Trigonal Nb6WC2N5 from first principles

The starting structure is that of NbN (P-6m2), with 2/7 of the N replaced by C and 1/7 of the Nb replaced by W in one ordered arrangement.

The geometry is from PBEsol (VASP, 520 eV cutoff) under symmetry constraints. Values from the machine-learned potential MACE-MPA-0 follow a separate relaxation.

Computing times, on virtual CPUs of a shared server
Method | k-points | One run
PBEsol (VASP) | 12×12×2 | 2.4 min on 4 CPUs
LAK (VASP) | 12×12×2 | 29 min on 2 CPUs
MACE-MPA-0 | n/a | under 1 s on 1 CPU
One run is the wall time to compute the 14-atom cell from scratch, at fixed geometry with those k-points, plus any analysis of its bands, orbitals and charges, which differs between methods.

The density of states is a broadened average over interpolated bands, and can be 20% or more from the value at the Fermi level itself. The formation energy's elemental references include diamond-cubic C.

Property | Method and value
Formation energy (eV/atom) | PBEsol gives −0.951, MACE-MPA-0 gives −0.686
Volume per atom (Å³) | PBEsol gives 10.72, MACE-MPA-0 gives 10.98
Bulk modulus (GPa) | MACE-MPA-0 gives 326
Density of states within 0.4 eV of E_F (states/eV per atom) | PBEsol gives 0.29

It has no band gap in PBEsol, and the states at the Fermi level are mainly Nb d.

At 0 K, MACE-MPA-0 finds no imaginary vibration in a supercell of 56 atoms.

The crystal is trigonal (P3m1). Its primitive cell in POSCAR format:
Nb6WC2N5
1.0
-1.4732 -2.5516 0
2.9463 0 0
0 0 19.9555
C N Nb W
2 5 6 1
Direct
0.6667 0.3333 0.9986
0.6667 0.3333 0.2863
0.6667 0.3333 0.1425
0.6667 0.3333 0.4313
0.6667 0.3333 0.5732
0.6667 0.3333 0.7165
0.6667 0.3333 0.8513
0 0 0.071
0 0 0.2148
0 0 0.3567
0 0 0.5004
0 0 0.6433
0 0 0.9288
0 0 0.7853